Relaxed structures: ICl

In ICl, every Cl atom was replaced by F or Br. Each began in the structure of ICl, and the atoms and the lattice relaxed within its symmetry.

ICl (P21/c), relaxed in rVV10 (our DFT code):
{"group": "P2_1/c", "cell": {"a": 11.646, "b": 4.319, "c": 11.982, "beta": 117.75}, "sites": [["Cl", "4e", 0.0908, 0.1397, 0.3836], ["Cl", "4e", 0.4833, 0.6252, 0.3522], ["I", "4e", 0.1889, 0.1182, 0.1116], ["I", "4e", 0.2991, 0.6409, 0.8677]]}

ICl (P21/c), relaxed in BEEF-vdW (VASP) (doubtful: it relaxed to a cell whose proportions differ from the given one's by over 8%):
{"group": "P2_1/c", "cell": {"a": 12.633, "b": 4.803, "c": 12.015, "beta": 114.5}, "sites": [["Cl", "4e", 0.0963, 0.1624, 0.3854], ["Cl", "4e", 0.4523, 0.7042, 0.3403], ["I", "4e", 0.1854, 0.1406, 0.1065], ["I", "4e", 0.2865, 0.5824, 0.8577]]}

ICl (P21/c), relaxed in r2SCAN+D3(BJ) (our DFT code):
{"group": "P2_1/c", "cell": {"a": 12.008, "b": 4.34, "c": 11.734, "beta": 115.92}, "sites": [["Cl", "4e", 0.0915, 0.1483, 0.3835], ["Cl", "4e", 0.4643, 0.6603, 0.3442], ["I", "4e", 0.1852, 0.1293, 0.1095], ["I", "4e", 0.2913, 0.6161, 0.8648]]}

ICl (P21/c), relaxed in HSE06+D3(BJ) (our DFT code):
{"group": "P2_1/c", "cell": {"a": 11.914, "b": 4.292, "c": 11.621, "beta": 116.55}, "sites": [["Cl", "4e", 0.0908, 0.1448, 0.3835], ["Cl", "4e", 0.464, 0.6544, 0.3434], ["I", "4e", 0.1835, 0.1321, 0.1063], ["I", "4e", 0.2928, 0.6241, 0.865]]}

ICl (P21/c), relaxed in LDA (SIESTA):
{"group": "P2_1/c", "cell": {"a": 11.149, "b": 4.109, "c": 11.729, "beta": 118.92}, "sites": [["Cl", "4e", 0.0892, 0.133, 0.3839], ["Cl", "4e", 0.4948, 0.5984, 0.3566], ["I", "4e", 0.1905, 0.1083, 0.1167], ["I", "4e", 0.3032, 0.6608, 0.8756]]}

IF (P21/c), relaxed in rVV10 (our DFT code):
{"group": "P2_1/c", "cell": {"a": 9.244, "b": 4.654, "c": 10.442, "beta": 116.54}, "sites": [["F", "4e", 0.1239, 0.0542, 0.4558], ["F", "4e", 0.465, 0.6164, 0.3688], ["I", "4e", 0.1934, 0.12, 0.1706], ["I", "4e", 0.2981, 0.6945, 0.9212]]}

IBr (P21/c), relaxed in rVV10 (our DFT code):
{"group": "P2_1/c", "cell": {"a": 12.093, "b": 4.368, "c": 12.783, "beta": 120.04}, "sites": [["Br", "4e", 0.0846, 0.1433, 0.3794], ["Br", "4e", 0.4986, 0.1254, 0.1402], ["I", "4e", 0.1908, 0.1138, 0.1084], ["I", "4e", 0.3024, 0.6415, 0.8614]]}

IBr (P21/c), relaxed in r2SCAN+D3(BJ) (our DFT code) (doubtful: it relaxed to a cell whose proportions differ from the given one's by over 8%):
{"group": "P2_1/c", "cell": {"a": 12.854, "b": 4.377, "c": 12.099, "beta": 116.25}, "sites": [["Br", "4e", 0.0856, 0.1447, 0.3828], ["Br", "4e", 0.4581, 0.6541, 0.3359], ["I", "4e", 0.181, 0.127, 0.11], ["I", "4e", 0.2887, 0.6191, 0.8653]]}

IBr (P21/c), relaxed in HSE06+D3(BJ) (our DFT code) (doubtful: it relaxed to a cell whose proportions differ from the given one's by over 8%):
{"group": "P2_1/c", "cell": {"a": 12.616, "b": 4.313, "c": 12.021, "beta": 117.42}, "sites": [["Br", "4e", 0.0848, 0.1409, 0.3822], ["Br", "4e", 0.4617, 0.6397, 0.3378], ["I", "4e", 0.1807, 0.1272, 0.1071], ["I", "4e", 0.2924, 0.6329, 0.8667]]}

IBr (P21/c), relaxed in LDA (SIESTA):
{"group": "P2_1/c", "cell": {"a": 11.543, "b": 4.139, "c": 12.579, "beta": 121.16}, "sites": [["Br", "4e", 0.0812, 0.1351, 0.3781], ["Br", "4e", 0.4801, 0.1108, 0.1327], ["I", "4e", 0.1923, 0.1009, 0.1127], ["I", "4e", 0.3062, 0.6626, 0.8656]]}

IBr (P21/c), held on the lattice of ICl, relaxed in rVV10 (our DFT code):
{"group": "P2_1/c", "cell": {"a": 11.646, "b": 4.32, "c": 11.981, "beta": 117.75}, "sites": [["Br", "4e", 0.0772, 0.1356, 0.3821], ["Br", "4e", 0.4941, 0.5931, 0.3536], ["I", "4e", 0.1897, 0.1009, 0.1185], ["I", "4e", 0.2999, 0.6625, 0.8759]]}

IBr (P21/c), held on the lattice of ICl, relaxed in r2SCAN+D3(BJ) (our DFT code):
{"group": "P2_1/c", "cell": {"a": 12.007, "b": 4.34, "c": 11.733, "beta": 115.9}, "sites": [["Br", "4e", 0.0817, 0.1429, 0.3861], ["Br", "4e", 0.47, 0.6022, 0.3406], ["I", "4e", 0.1857, 0.1095, 0.1173], ["I", "4e", 0.2943, 0.6477, 0.875]]}

IBr (P21/c), held on the lattice of ICl, relaxed in HSE06+D3(BJ) (our DFT code):
{"group": "P2_1/c", "cell": {"a": 11.912, "b": 4.292, "c": 11.621, "beta": 116.54}, "sites": [["Br", "4e", 0.0806, 0.1401, 0.3843], ["Br", "4e", 0.4702, 0.6023, 0.341], ["I", "4e", 0.1842, 0.1134, 0.1136], ["I", "4e", 0.2954, 0.6522, 0.8744]]}
